Pb4Hg3S6Se (R3m)

Pb4Hg3S6Se was built from Cd4Zn3S6Se (R3m; itself made from CdS by substitution) by replacing Zn by Hg, then replacing Cd by Pb.

How was it computed?
The geometry is from r2SCAN (VASP, 450 eV cutoff) under symmetry constraints. Single-point runs followed with the hybrid HSE06 (VASP). Values from PBEsol (VASP) follow a separate relaxation.

Computing times, on virtual CPUs of a shared Intel Xeon server
Method | k-points | One run
r2SCAN (VASP) | 7×7×7 | 3.8 min on 16 CPUs
PBEsol (VASP) | 7×7×7 | 3.6 min on 6 CPUs
SCAN (VASP) | 7×7×7 | 34 min on 4 CPUs
TASK (VASP) | 7×7×7 | 6 min on 8 CPUs
HSE06 (VASP) | 4×4×4 | 53 min on 16 CPUs
One run is the wall time to compute the 14-atom cell from scratch, at fixed geometry with those k-points, plus any analysis of its bands, orbitals and charges, which differs between methods.

An atom moved by 0.8 Å as the cell relaxed, so its bonds may not be those that it was built with. A machine-learned potential finds that this structure, once disturbed, distorts and gains at least 81 meV per atom. Spin-orbit coupling is left out of the properties listed below, though the crystal holds Hg and Pb. The formation energy's elemental references include the S8 molecule.

Where are the atoms?
The crystal is trigonal (R3m). Its primitive cell in fractional coordinates:
a, b, c = 4.216, 4.216, 28.782 Å; α, β, γ = 94.2°, 90°, 60°
S 0.9687 0.0626 0.0939
S 0.2495 0.5009 0.2514
S 0.5298 0.9404 0.4106
S 0.1005 0.7991 0.6986
S 0.3939 0.2122 0.8183
S 0.6877 0.6246 0.9369
Hg 0.855 0.2899 0.4349
Hg 0.4255 0.149 0.7235
Hg 0.7197 0.5607 0.841
Se 0.8221 0.3557 0.5336
Pb 0.0058 0.9885 0.9827
Pb 0.2865 0.4271 0.1406
Pb 0.5673 0.8655 0.2982
Pb 0.138 0.7239 0.5859

What does the calculation predict?
Property | r2SCAN | HSE06 | PBEsol
Band gap (eV) | 0.62 | 1.10 | 0.33
Formation energy (eV/atom) | −0.330 | n/a | −0.234
Volume per atom (Å³) | 31.53 | n/a | 30.53
Harmonic-mean electron mass (m_e) | 0.141 | n/a | 0.115

What is known of its stability?
At 0 K, the machine-learned potential PET-OMat-S finds a vibration that is very soft or unstable.